Tetragonal LiCu8 from first principles

LiCu8 was modelled from AuCu8 (I4/mmm) by replacing Au by Li.

Method
Structure relaxed by r2SCAN in our DFT code. Relaxed separately: the hybrid HSE06 (our DFT code), PBEsol (our DFT code) and the machine-learned potential SevenNet-l3i5.

Computing times, on virtual CPUs of a shared AMD EPYC server
Method | k-points | One run
r2SCAN (our DFT code) | 10×10×10 | 85 s on 1 CPU
PBEsol (our DFT code) | 10×10×10 | 57 s on 1 CPU
MS-B86bl (VASP) | 10×10×10 | not given
r2SCAN+SOC (our DFT code) | 10×10×10 | 1.9 min on 2 CPUs
HSE06 (our DFT code) | 10×10×10 | 45 s on 16 CPUs
SevenNet-l3i5 | n/a | under 1 s on 1 CPU
One run is the wall time to compute the 9-atom cell from scratch, at fixed geometry with those k-points, plus any analysis of its bands, orbitals and charges, which differs between methods.

HSE06 tends to make a metal's bands too wide and its moments too large, so a GGA is often nearer to measurement. The density of states is a broadened average over interpolated bands, and can be 20% or more from the value at the Fermi level itself. The k-mesh alone can make changes of about 3% in the density of states, so its trend here is hardly resolved.

Structure
The crystal is tetragonal (I4/mmm). Its primitive cell in JSON:
{"lattice_angstrom": [[-3.7897, 3.7897, 1.7976], [3.7897, -3.7897, 1.7976], [3.7897, 3.7897, -1.7976]], "species": ["Cu", "Cu", "Cu", "Cu", "Cu", "Cu", "Cu", "Cu", "Li"], "fractional": [[0.3324, 0.3324, 0.6648], [0.6676, 0.6676, 0.3352], [0.3324, 0.6676, 0.0], [0.6676, 0.3324, 0.0], [0.0, 0.3338, 0.3338], [0.0, 0.6662, 0.6662], [0.3338, 0.0, 0.3338], [0.6662, 0.0, 0.6662], [0.0, 0.0, 0.0]]}

Properties
Property | r2SCAN | HSE06 | PBEsol | SevenNet-l3i5
Formation energy (eV/atom) | −0.004 | −0.011 | −0.007 | −0.029
Volume per atom (Å³) | 11.47 | 12.05 | 11.34 | 11.86
Bulk modulus (GPa) | 135 | n/a | 139 | 133
Density of states at E_F (states/eV per atom) | 0.29 | 0.24 | 0.31 | n/a
Shear modulus (GPa) | 50 | n/a | 53 | 41
Debye temperature from elasticity (K) | 366 | n/a | 374 | 333
Highest phonon at Γ (cm⁻¹) | n/a | n/a | 436 | 458

It has no band gap in r2SCAN. It has none in HSE06 either.

Stability
At 0 K, PBEsol finds no imaginary vibration at the zone centre.